Relaxed structures: Sn5Ge

Biaxial strain was applied to Sn5Ge in the (001) plane. Positive strain is tensile. Indices refer to the conventional cell of the ordered crystal (F222). On the tetragonal axes of the simpler crystal in which Ge and Sn aren't told apart, (001) is of the type {110}. The atoms and the rest of the lattice relaxed, so that the only stress is the imposed one.

Sn5Ge (F222), unstable to distortion according to a learned potential, relaxed in PBEsol (VASP):
{"group": "F222", "cell": {"a": 3.114, "b": 8.06, "c": 24.32}, "sites": [["Ge", "4a", 0, 0, 0], ["Sn", "4c", 0.25, 0.25, 0.25], ["Sn", "8g", 0, 0, 0.3362], ["Sn", "8h", 0.25, 0.25, 0.5759]]}

Sn5Ge (F222), -1% biaxial strain in the (001) plane, relaxed in PBEsol (VASP):
{"group": "F222", "cell": {"a": 3.083, "b": 7.979, "c": 24.514}, "sites": [["Ge", "4a", 0, 0, 0], ["Sn", "4c", 0.25, 0.25, 0.25], ["Sn", "8g", 0, 0, 0.3363], ["Sn", "8h", 0.25, 0.25, 0.5758]]}

Sn5Ge (F222), -2% biaxial strain in the (001) plane, relaxed in PBEsol (VASP):
{"group": "F222", "cell": {"a": 3.052, "b": 7.898, "c": 24.733}, "sites": [["Ge", "4a", 0, 0, 0], ["Sn", "4c", 0.25, 0.25, 0.25], ["Sn", "8g", 0, 0, 0.3363], ["Sn", "8h", 0.25, 0.25, 0.5756]]}

Sn5Ge (F222), -3% biaxial strain in the (001) plane, relaxed in PBEsol (VASP):
{"group": "F222", "cell": {"a": 3.021, "b": 7.818, "c": 24.963}, "sites": [["Ge", "4a", 0, 0, 0], ["Sn", "4c", 0.25, 0.25, 0.25], ["Sn", "8g", 0, 0, 0.3364], ["Sn", "8h", 0.25, 0.25, 0.5754]]}

Sn5Ge (F222), -3% biaxial strain in the (001) plane, other dimensions held, relaxed in PBEsol (VASP):
{"group": "F222", "cell": {"a": 3.021, "b": 7.818, "c": 24.32}, "sites": [["Ge", "4a", 0, 0, 0], ["Sn", "4c", 0.25, 0.25, 0.25], ["Sn", "8g", 0, 0, 0.3363], ["Sn", "8h", 0.25, 0.25, 0.5759]]}
